Relaxed structures: RuSn2

Hydrostatic pressure was applied to RuSn2. The atoms and the lattice relaxed at each pressure.

RuSn2 (I4/mcm), at 5 GPa, relaxed in r2SCAN (VASP):
{"group": "I4/mcm", "cell": {"a": 6.316, "c": 5.705}, "sites": [["Ru", "4a", 0, 0, 0.25], ["Sn", "8h", 0.1623, 0.3377, 0.5]]}

RuSn2 (I4/mcm), at 5 GPa, relaxed in PBEsol (VASP):
{"group": "I4/mcm", "cell": {"a": 6.287, "c": 5.646}, "sites": [["Ru", "4a", 0, 0, 0.25], ["Sn", "8h", 0.162, 0.338, 0.5]]}

RuSn2 (I4/mcm), at 10 GPa, relaxed in r2SCAN (VASP):
{"group": "I4/mcm", "cell": {"a": 6.256, "c": 5.646}, "sites": [["Ru", "4a", 0, 0, 0.25], ["Sn", "8h", 0.1619, 0.3381, 0.5]]}

RuSn2 (I4/mcm), at 10 GPa, relaxed in PBEsol (VASP):
{"group": "I4/mcm", "cell": {"a": 6.228, "c": 5.59}, "sites": [["Ru", "4a", 0, 0, 0.25], ["Sn", "8h", 0.1615, 0.3385, 0.5]]}

RuSn2 (I4/mcm), at 15 GPa, relaxed in r2SCAN (VASP):
{"group": "I4/mcm", "cell": {"a": 6.203, "c": 5.594}, "sites": [["Ru", "4a", 0, 0, 0.25], ["Sn", "8h", 0.1615, 0.3385, 0.5]]}

RuSn2 (I4/mcm), at 15 GPa, relaxed in PBEsol (VASP):
{"group": "I4/mcm", "cell": {"a": 6.176, "c": 5.541}, "sites": [["Ru", "4a", 0, 0, 0.25], ["Sn", "8h", 0.1612, 0.3388, 0.5]]}

RuSn2 (I4/mcm), at 20 GPa, relaxed in r2SCAN (VASP):
{"group": "I4/mcm", "cell": {"a": 6.157, "c": 5.549}, "sites": [["Ru", "4a", 0, 0, 0.25], ["Sn", "8h", 0.1612, 0.3388, 0.5]]}

RuSn2 (I4/mcm), at 20 GPa, relaxed in PBEsol (VASP):
{"group": "I4/mcm", "cell": {"a": 6.13, "c": 5.497}, "sites": [["Ru", "4a", 0, 0, 0.25], ["Sn", "8h", 0.1609, 0.3391, 0.5]]}

RuSn2 (I4/mcm), at 20 GPa, relaxed in SCAN (VASP):
{"group": "I4/mcm", "cell": {"a": 6.123, "c": 5.518}, "sites": [["Ru", "4a", 0, 0, 0.25], ["Sn", "8h", 0.162, 0.338, 0.5]]}
